Relaxed structures: Ti2N

One point defect at a time was put into Ti2N: N vacancy; Ti vacancy. The perfect cell has 24 atoms. Its lattice was held, and the atoms relaxed.

A neutral N vacancy in Ti2N (P42/mnm), 24-atom cell, relaxed in PBE (VASP):
{"group": "Immm", "cell": {"a": 7.007, "b": 7.007, "c": 12.141}, "sites": [["N", "2b", 0, 0.5, 0.5], ["N", "4i", 0, 0, 0.1258], ["N", "4i", 0, 0, 0.3772], ["N", "4j", 0, 0.5, 0.2525], ["Ti", "4e", 0.2003, 0, 0], ["Ti", "4f", 0.2079, 0, 0.5], ["Ti", "8l", 0, 0.2931, 0.1296], ["Ti", "8l", 0, 0.2973, 0.3752], ["Ti", "8m", 0.2041, 0, 0.2519]]}

A neutral Ti vacancy in Ti2N (P42/mnm), 24-atom cell, relaxed in PBE (VASP):
{"group": "Imm2", "cell": {"a": 7.007, "b": 12.141, "c": 7.007}, "sites": [["N", "2a", 0, 0, 0.5073], ["N", "2b", 0, 0.5, 0.5016], ["N", "4d", 0, 0.1242, 0.0018], ["N", "4d", 0, 0.2522, 0.4927], ["N", "4d", 0, 0.372, 0.9989], ["Ti", "2a", 0, 0, 0.2074], ["Ti", "2a", 0, 0, 0.8009], ["Ti", "2b", 0, 0.5, 0.8128], ["Ti", "4d", 0, 0.2443, 0.7915], ["Ti", "4d", 0, 0.2468, 0.1972], ["Ti", "8e", 0.2005, 0.3792, 0.4991], ["Ti", "8e", 0.2059, 0.1263, 0.5017]]}
